Relaxed structures: Cr2VO4

In Cr2VO4, a fraction x of the V atoms was replaced by Mn. Every composition used one cell of 14 atoms with 2 of these sites, and the atoms and the lattice relaxed.

Cr2VO4 (Fd-3m), spin-polarized, relaxed in PBEsol (GPAW):
{"group": "Fd-3m", "origin": 2, "cell": {"a": 8.369}, "sites": [["Cr", "16d", 0, 0, 0.5], ["O", "32e", 0.01, 0.01, 0.74], ["V", "8a", 0.125, 0.125, 0.125]]}

Cr2VO4 (Fd-3m), spin-polarized, relaxed in PW91 (VASP):
{"group": "Fd-3m", "origin": 2, "cell": {"a": 8.462}, "sites": [["Cr", "16d", 0, 0, 0.5], ["O", "32e", 0.0089, 0.0089, 0.7411], ["V", "8a", 0.125, 0.125, 0.125]]}

Cr4MnVO8 (F-43m), spin-polarized, not the ground state, relaxed in PW91 (VASP):
{"group": "F-43m", "cell": {"a": 8.45}, "sites": [["Cr", "16e", 0.1245, 0.1245, 0.8755], ["Mn", "4c", 0.25, 0.25, 0.25], ["O", "16e", 0.1123, 0.1123, 0.1123], ["O", "16e", 0.1335, 0.1335, 0.6335], ["V", "4b", 0, 0, 0.5]]}

Cr2MnO4 (Fd-3m), spin-polarized, not the ground state, relaxed in PBEsol (GPAW):
{"group": "Fd-3m", "origin": 2, "cell": {"a": 8.419}, "sites": [["Cr", "16d", 0, 0, 0.5], ["Mn", "8a", 0.125, 0.125, 0.125], ["O", "32e", 0.0136, 0.0136, 0.7364]]}

Cr2MnO4 (Fd-3m), spin-polarized, not the ground state, relaxed in PW91 (VASP):
{"group": "Fd-3m", "origin": 2, "cell": {"a": 8.504}, "sites": [["Cr", "16d", 0, 0, 0.5], ["Mn", "8a", 0.125, 0.125, 0.125], ["O", "32e", 0.0132, 0.0132, 0.7368]]}
